Relaxed structures: DyPd2In

In DyPd2In, a fraction x of the In atoms was replaced by Pb. Every composition used one cell of 16 atoms with 4 of these sites, and the atoms and the lattice relaxed.

DyPd2In (Fm-3m), spin-polarized, relaxed in PBEsol (VASP):
{"group": "Fm-3m", "cell": {"a": 6.695}, "sites": [["Dy", "4a", 0, 0, 0], ["In", "4b", 0, 0, 0.5], ["Pd", "8c", 0.25, 0.25, 0.25]]}

DyPd2In (Fm-3m), spin-polarized, relaxed in PBEsol+U (our DFT code):
{"group": "Fm-3m", "cell": {"a": 6.729}, "sites": [["Dy", "4a", 0, 0, 0], ["In", "4b", 0, 0, 0.5], ["Pd", "8c", 0.25, 0.25, 0.25]]}

DyPd2In (Fm-3m), spin-polarized, relaxed in r2SCAN (our DFT code):
{"group": "Fm-3m", "cell": {"a": 6.754}, "sites": [["Dy", "4a", 0, 0, 0], ["In", "4b", 0, 0, 0.5], ["Pd", "8c", 0.25, 0.25, 0.25]]}

DyPd2Pb (Fm-3m), spin-polarized, relaxed in PBEsol (VASP):
{"group": "Fm-3m", "cell": {"a": 6.784}, "sites": [["Dy", "4a", 0, 0, 0], ["Pb", "4b", 0, 0, 0.5], ["Pd", "8c", 0.25, 0.25, 0.25]]}

DyPd2Pb (Fm-3m), spin-polarized, relaxed in PBEsol+U (our DFT code):
{"group": "Fm-3m", "cell": {"a": 6.817}, "sites": [["Dy", "4a", 0, 0, 0], ["Pb", "4b", 0, 0, 0.5], ["Pd", "8c", 0.25, 0.25, 0.25]]}

DyPd2Pb (Fm-3m), spin-polarized, relaxed in r2SCAN (our DFT code):
{"group": "Fm-3m", "cell": {"a": 6.846}, "sites": [["Dy", "4a", 0, 0, 0], ["Pb", "4b", 0, 0, 0.5], ["Pd", "8c", 0.25, 0.25, 0.25]]}
